Relaxed structures: NaLiNb2O6

One point defect at a time was put into NaLiNb2O6: Na-on-Li antisite; O vacancy (4-fold site); Li-on-Na antisite. The perfect cell has 40 atoms. Its lattice was held, and the atoms relaxed.

A neutral Na-on-Li antisite in NaLiNb2O6 (R3), 40-atom cell, relaxed in PBEsol (VASP):
{"group": "R3", "cell": {"a": 10.671, "c": 13.798}, "sites": [["Li", "9b", 0.0011, 0.4988, 0.2864], ["Na", "3a", 0, 0, 0.2618], ["Na", "3a", 0, 0, 0.7621], ["Na", "9b", 0.1667, 0.3348, 0.0956], ["Nb", "3a", 0, 0, 0.0004], ["Nb", "3a", 0, 0, 0.5003], ["Nb", "9b", 0.0053, 0.502, 0.5015], ["Nb", "9b", 0.1676, 0.3351, 0.331], ["O", "9b", 0.0041, 0.2108, 0.2324], ["O", "9b", 0.006, 0.2905, 0.7311], ["O", "9b", 0.0067, 0.7943, 0.7318], ["O", "9b", 0.0259, 0.1618, 0.9022], ["O", "9b", 0.0317, 0.6673, 0.9023], ["O", "9b", 0.0449, 0.8802, 0.3992], ["O", "9b", 0.1671, 0.0315, 0.5675], ["O", "9b", 0.1706, 0.1245, 0.0688]]}

A neutral Li-on-Na antisite in NaLiNb2O6 (R3), 40-atom cell, relaxed in PBEsol (VASP):
{"group": "R3", "cell": {"a": 10.671, "c": 13.798}, "sites": [["Li", "3a", 0, 0, 0.286], ["Li", "3a", 0, 0, 0.784], ["Li", "9b", 0.1663, 0.3338, 0.618], ["Na", "9b", 0.1669, 0.3354, 0.0956], ["Nb", "3a", 0, 0, 0.4995], ["Nb", "3a", 0, 0, 0.9997], ["Nb", "9b", 0.0025, 0.5016, 0.5015], ["Nb", "9b", 0.1683, 0.3382, 0.3313], ["O", "9b", 0.0009, 0.6952, 0.2347], ["O", "9b", 0.0025, 0.8021, 0.7333], ["O", "9b", 0.0081, 0.2942, 0.7296], ["O", "9b", 0.0266, 0.1611, 0.8991], ["O", "9b", 0.0441, 0.8802, 0.3964], ["O", "9b", 0.133, 0.4663, 0.9001], ["O", "9b", 0.1693, 0.0317, 0.564], ["O", "9b", 0.1729, 0.1281, 0.0648]]}
